Computed properties of Si3NbHf2N6 (P3m1)

Si3NbHf2N6 was modelled from Cr3NbTi2N6 (P3m1; itself made from TiN by substitution) by replacing Ti by Hf, then replacing Cr by Si.

Method
VASP relaxed the cell in r2SCAN, with PBE PAW potentials (N, Si, Nb_sv, Hf_pv), a 520 eV cutoff, Gaussian smearing of 0.1 eV. That geometry also served for the hybrid HSE06 (VASP). A copy was also relaxed with PBEsol (VASP) and the machine-learned potential MACE-MPA-0.

Computing times, on virtual CPUs of a shared Intel Xeon server
Method | k-points | One run
r2SCAN (VASP) | 12×12×2 | not given
r2SCAN (GPAW) | 12×12×2 | 3.2 min on 8 CPUs
PBEsol (VASP) | 12×12×2 | not given
TM (VASP) | 12×12×2 | not given
HSE06 (VASP) | 12×12×2 | not given
MACE-MPA-0 | n/a | under 1 s on 1 CPU
PBEsol+DMFT (w2dynamics) | 16×16×2 | not given
One run is the wall time to compute the 12-atom cell from scratch, at fixed geometry with those k-points, plus any analysis of its bands, orbitals and charges, which differs between methods. HSE06 (VASP) takes its exact exchange from every second k-point along each axis. DMFT's k-points and times are for primitive cells, which can have fewer atoms, and one run covers its bands and all the iterations of its loop.

HSE06 tends to make a metal's bands too wide and its moments too large, so a GGA is often nearer to measurement. The density of states is a broadened average over interpolated bands, and can be 20% or more from the value at the Fermi level itself.

Structure
The crystal is trigonal (P3m1). Its primitive cell in POSCAR format:
Si3NbHf2N6
1.0
2.8529 0 0
-1.4265 2.4707 0
0 0 16.3362
N Hf Si Nb
6 2 3 1
Direct
0.6667 0.3333 0.1236
0 0 0.2536
0.3333 0.6667 0.3819
0.6667 0.3333 0.6002
0 0 0.7235
0.3333 0.6667 0.9165
0 0 0.0071
0 0 0.496
0.3333 0.6667 0.1752
0.6667 0.3333 0.3285
0.3333 0.6667 0.6632
0.6667 0.3333 0.8306

Properties
Formation energy (eV/atom): r2SCAN gives −0.796, PBEsol gives −0.894, MACE-MPA-0 gives −0.721
Volume per atom (Å³): r2SCAN gives 9.60, PBEsol gives 9.49, MACE-MPA-0 gives 9.82
Density of states within 0.4 eV of E_F (states/eV per atom): r2SCAN gives 0.22, HSE06 gives 0.17, PBEsol gives 0.23

It has no band gap in r2SCAN, and the states at the Fermi level are mainly Nb d and Hf d. It has none in HSE06 either. In GPAW, r2SCAN gives a formation energy of −0.711 eV/atom. Dynamical mean-field theory (PBEsol+DMFT in w2dynamics; U = 3.1 eV and J = 0.48 eV on Nb d; a static U of 6 eV on N p) describes the paramagnet at 600 K. Such results depend on U and J, and some true Mott insulators stay metals. The paramagnet is a Fermi liquid. It has a mass enhancement of 1.1 and no large unscreened d moment.

Stability
At 0 K, MACE-MPA-0 finds it unstable, with imaginary vibration at the zone centre (down to 199i cm⁻¹).